KLaCl4 (R-3m)

KLaCl4 was modelled from RbLaCl4 (R-3m; itself made from SrCl2 by substitution) by replacing Rb by K.

Method
Structure relaxed by PBE in the program VASP. Also run on that structure: revTPSS (VASP). Relaxed separately: the machine-learned potential PET-OMat-S.

Computing times, on virtual CPUs of a shared server
Method | k-points | One run
PBE (VASP) | 6×6×6 | not given
revTPSS (VASP) | 6×6×6 | not given
HSE06@PBE (GPAW) | 4×4×4 | 11 min on 2 CPUs
PET-OMat-S | n/a | under 1 s on 1 CPU
One run is the wall time to compute the 6-atom cell from scratch, at fixed geometry with those k-points, plus any analysis of its bands, orbitals and charges, which differs between methods.

Properties
Property | PBE | PET-OMat-S | revTPSS
Band gap (eV) | 4.02 | n/a | 4.36
Formation energy (eV/atom) | −2.293 | −2.454 | n/a
Volume per atom (Å³) | 30.95 | 31.00 | n/a
Bulk modulus (GPa) | n/a | 22 | n/a
Highest TO phonon at Γ (cm⁻¹) | 232 | 233 | n/a

In PBE the gap is direct; the valence edge is mainly Cl p; the conduction edge is mainly La f.

Stability
At 0 K, PBE finds no imaginary vibration at the zone centre.

Structure
The crystal is trigonal (R-3m). Its primitive cell in fractional coordinates:
a, b, c = 5.064, 5.064, 8.857 Å; α, β, γ = 106.61°, 106.61°, 60°
Cl 0.1389 0.1389 0.4166
Cl 0.3897 0.3897 0.1691
Cl 0.6103 0.6103 0.8309
Cl 0.8611 0.8611 0.5834
K 0 0 0
La 0.5 0.5 0.5

K has 8 Cl at 3.25 to 3.48 Å; La has 8 Cl at 2.77 to 3.01 Å.